Relaxed structures: Ba3Pd2Ag7

One point defect at a time was put into Ba3Pd2Ag7: Pd vacancy; Pd-on-Ag antisite (6-fold site); Ag interstitial. The perfect cell has 36 atoms. Its lattice was held, and the atoms relaxed.

Ba3Pd2Ag7 (C2/m), relaxed in PBEsol:
{"group": "C2/m", "cell": {"a": 9.895, "b": 5.713, "c": 9.993, "beta": 109.27}, "sites": [["Ag", "2d", 0, 0.5, 0.5], ["Ag", "4i", 0.079, 0.5, 0.2376], ["Ag", "8j", 0.1709, 0.2504, 0.7629], ["Ba", "2a", 0, 0, 0], ["Ba", "4i", 0.1398, 0, 0.4207], ["Pd", "4i", 0.1667, 0.5, 0.002]]}

Ba3Pd2Ag7 (C2/m), relaxed in r2SCAN:
{"group": "C2/m", "cell": {"a": 10.057, "b": 5.807, "c": 10.154, "beta": 109.28}, "sites": [["Ag", "2d", 0, 0.5, 0.5], ["Ag", "4i", 0.0781, 0.5, 0.2355], ["Ag", "8j", 0.1716, 0.2506, 0.7651], ["Ba", "2a", 0, 0, 0], ["Ba", "4i", 0.1397, 0, 0.4203], ["Pd", "4i", 0.1666, 0.5, 0.002]]}

A neutral Pd vacancy in Ba3Pd2Ag7 (C2/m), 36-atom cell, relaxed in PBEsol:
35
Lattice="-8.5695 -4.9476 0 8.5695 -4.9476 0 2.8565 1.6492 9.4325" pbc="T T T"
Pd -2.778 -8.272 0.018
Pd 2.873 -8.165 0.018
Ba -8.524 -4.971 0.002
Ba -2.902 -4.974 0.012
Ba 2.859 -4.897 0.002
Pd -0.081 -3.345 0.022
Ag -1.427 -7.408 2.243
Ag 1.423 -7.419 2.22
Ag -0.005 -4.954 2.246
Ag 5.712 -4.953 2.22
Ag -5.708 -4.944 2.241
Ag -4.272 -2.48 2.243
Ag -1.436 -2.475 2.246
Ag 1.425 -2.476 2.222
Ag 4.29 -2.472 2.241
Ba 2.86 -4.958 3.969
Ba -2.853 -4.946 4.019
Ba 8.562 -4.94 3.969
Ag 0.012 -6.604 4.697
Ag 5.712 -6.582 4.697
Ag 2.836 -1.661 4.672
Ba -5.713 -3.306 5.465
Ba -0.005 -3.301 5.465
Ba 5.706 -3.295 5.465
Ag -1.436 -5.768 7.232
Ag 1.426 -5.771 7.181
Ag 4.286 -5.777 7.191
Ag -2.857 -3.307 7.232
Ag 2.861 -3.288 7.177
Ag 8.566 -3.295 7.191
Ag -1.428 -0.827 7.181
Ag 1.44 -0.826 7.177
Ag 4.29 -0.821 7.234
Pd 2.845 -4.934 9.405
Pd 0.006 -0.016 9.405

A neutral Pd vacancy in Ba3Pd2Ag7 (C2/m), 36-atom cell, relaxed in r2SCAN:
35
Lattice="-8.7098 -5.0286 0 8.7098 -5.0286 0 2.9033 1.6762 9.5841" pbc="T T T"
Pd -2.838 -8.396 0.019
Pd 2.923 -8.317 0.019
Ba -8.666 -5.051 0.004
Ba -2.947 -5.054 0.013
Ba 2.906 -4.98 0.004
Pd -0.066 -3.391 0.023
Ag 1.445 -7.541 2.23
Ag 5.805 -5.035 2.23
Ag -1.45 -7.527 2.259
Ag -5.802 -5.024 2.27
Ag -0.005 -5.035 2.259
Ag -4.34 -2.521 2.259
Ag -1.46 -2.515 2.259
Ag 1.449 -2.516 2.252
Ag 4.361 -2.512 2.27
Ba 2.907 -5.043 4.032
Ba 8.699 -5.018 4.032
Ba -2.897 -5.025 4.081
Ag 2.88 -1.689 4.742
Ag 0.015 -6.712 4.763
Ag 5.808 -6.689 4.763
Ba -5.807 -3.361 5.555
Ba -0.002 -3.354 5.555
Ba 5.799 -3.348 5.555
Ag 1.446 -5.868 7.317
Ag 4.357 -5.874 7.332
Ag 2.909 -3.339 7.315
Ag 8.704 -3.346 7.332
Ag -1.455 -0.842 7.317
Ag 1.466 -0.839 7.315
Ag -1.46 -5.863 7.361
Ag -2.905 -3.361 7.361
Ag 4.361 -0.835 7.364
Pd 2.888 -5.015 9.555
Pd 0.004 -0.02 9.555

A neutral Pd-on-Ag antisite (6-fold site) in Ba3Pd2Ag7 (C2/m), 36-atom cell, relaxed in PBEsol:
{"group": "C2/m", "cell": {"a": 9.895, "b": 17.139, "c": 9.993, "beta": 109.27}, "sites": [["Ag", "4h", 0, 0.1666, 0.5], ["Ag", "4i", 0.0788, 0.5, 0.2386], ["Ag", "8j", 0.0788, 0.1669, 0.2374], ["Ag", "8j", 0.17, 0.4171, 0.762], ["Ag", "8j", 0.1702, 0.0833, 0.7624], ["Ag", "8j", 0.171, 0.2497, 0.7627], ["Ba", "2a", 0, 0, 0], ["Ba", "4g", 0, 0.3328, 0], ["Ba", "4i", 0.145, 0, 0.4219], ["Ba", "8j", 0.1383, 0.3356, 0.4222], ["Pd", "2d", 0, 0.5, 0.5], ["Pd", "4i", 0.1655, 0.5, 0.0026], ["Pd", "8j", 0.1679, 0.166, 0.0025]]}

A neutral Pd-on-Ag antisite (6-fold site) in Ba3Pd2Ag7 (C2/m), 36-atom cell, relaxed in r2SCAN:
{"group": "C2/m", "cell": {"a": 10.057, "b": 17.42, "c": 10.154, "beta": 109.28}, "sites": [["Ag", "4h", 0, "1/6", 0.5], ["Ag", "4i", 0.0777, 0.5, 0.2367], ["Ag", "8j", 0.078, 0.167, 0.2352], ["Ag", "8j", 0.1707, 0.4173, 0.7647], ["Ag", "8j", 0.171, 0.0834, 0.7645], ["Ag", "8j", 0.1715, 0.2497, 0.7648], ["Ba", "2a", 0, 0, 0], ["Ba", "4g", 0, 0.3326, 0], ["Ba", "4i", 0.1452, 0, 0.4213], ["Ba", "8j", 0.1382, 0.3358, 0.4221], ["Pd", "2d", 0, 0.5, 0.5], ["Pd", "4i", 0.165, 0.5, 0.003], ["Pd", "8j", 0.168, 0.1659, 0.0024]]}

A neutral Ag interstitial in Ba3Pd2Ag7 (C2/m), 36-atom cell, relaxed in PBEsol:
37
Lattice="-8.5695 -4.9476 0 8.5695 -4.9476 0 2.8565 1.6492 9.4325" pbc="T T T"
Ag 2.905 -8.137 0.03
Pd 0.297 -6.635 0.014
Pd 2.826 -1.758 0.028
Pd 0.146 -3.467 0.092
Pd 5.61 -3.53 0.066
Ba 2.868 -4.85 0.894
Ag -1.36 -7.526 2.084
Ag -5.685 -5 2.201
Ag -1.426 -2.591 2.162
Ag 5.813 -5.085 2.302
Ag 4.357 -2.421 2.282
Ag 1.439 -7.54 2.388
Ag -0.022 -5.056 2.369
Ag -4.253 -2.578 2.376
Ag 1.416 -2.492 2.388
Ba -2.815 -4.98 3.998
Ba 0.076 -0.141 4.01
Ba 2.879 -5.096 4.31
Ag -2.805 -1.77 4.733
Ag 0.058 -6.707 4.786
Ag 2.895 -1.778 4.765
Ba 5.818 -3.331 5.11
Ba 0.022 -3.45 5.526
Ba -5.692 -3.506 5.551
Ag 4.325 -5.941 7.142
Ag -1.384 -0.971 7.096
Ag -2.822 -3.45 7.236
Ag 2.957 -3.424 7.225
Ag 8.543 -3.436 7.189
Ag 4.362 -1.048 7.225
Ag -1.441 -5.974 7.251
Ag 1.462 -5.921 7.342
Ag 1.46 -0.981 7.309
Pd 5.75 -3.651 7.772
Pd 8.374 -5.026 9.425
Ba 0.116 -3.453 9.42
Ba 2.812 1.504 9.431
